Computed properties of Y2PtAg (Amm2)

Y2PtAg was built from Y2PtCu (Amm2) by replacing Cu by Ag.

Method
r2SCAN: meta-GGA DFT, gave the structure
HSE06: hybrid DFT, relaxed for itself

Computing times, on virtual CPUs of a shared AMD EPYC server
Method | k-points | One run
r2SCAN | 9×11×11 | 2.1 min on 1 CPU
r2SCAN+SOC | 9×11×11 | 2.6 min on 2 CPUs
HSE06 | 7×9×9 | 92 s on 6 CPUs
One run is the wall time to compute the 4-atom cell from scratch, at fixed geometry with those k-points, plus any analysis of its bands, orbitals and charges, which differs between methods.

The plasma energy is the unscreened one, from the bands' slopes on the Fermi surface, which was sampled on a fine grid of its own, and not on the k-mesh. It is not the plasmon's energy, which is shifted by transitions between bands. Among metals that have been measured, Drude fits to optical data mostly come within 10% of such values for simple and noble metals. They are up to about 40% lower for transition metals and their compounds, and lower still for strongly correlated ones. The mean over directions is a root mean square. Spin-orbit coupling can matter with Pt: in tests on metals with 5d elements, it lowered the plasma energy by 5% typically and 17% at most. The resistivity is only the part that phonons cause in a perfect, ordered crystal, by the Boltzmann equation with harmonic phonons and no thermal expansion. In tests, half of 74 compounds measured 1.1 to 2 times r2SCAN's value, or 1.2 to 2.1 times PBEsol's, in part from their defects. A quarter measured more, carbides often several times as much, and a few about a third less than was computed. Spin-orbit coupling is left out, and can matter with Pt: in tests with Ta, W, Re, Ir and Pt, leaving it out put the resistivity 4 to 36% low. The mean over directions is the inverse of the mean conductivity, and is near a polycrystal's value. HSE06 tends to make a metal's bands too wide and its moments too large, so a GGA is often nearer to measurement.

Properties
Method | Formation energy (eV/atom) | Volume per atom (Å³) | Resistivity from phonons at 300 K (mean over directions), in μΩ cm | Drude plasma energy (mean over directions), in eV
r2SCAN | −0.846 | 23.21 | 20.3 | 4.05
HSE06 | −0.858 | 23.39 | n/a | n/a

It has no band gap in r2SCAN. It has none in HSE06 either.

Stability
At 0 K, r2SCAN finds no imaginary vibration in a supercell of 192 atoms.

Structure
The crystal is orthorhombic (Amm2). Its primitive cell in fractional coordinates:
a, b, c = 4.602, 5.655, 5.655 Å; α, β, γ = 39.1°, 90°, 90°
Ag 0.5 0.4436 0.4436
Y 0 0.9991 0.9991
Y 0.5 0.7232 0.7232
Pt 0 0.2761 0.2761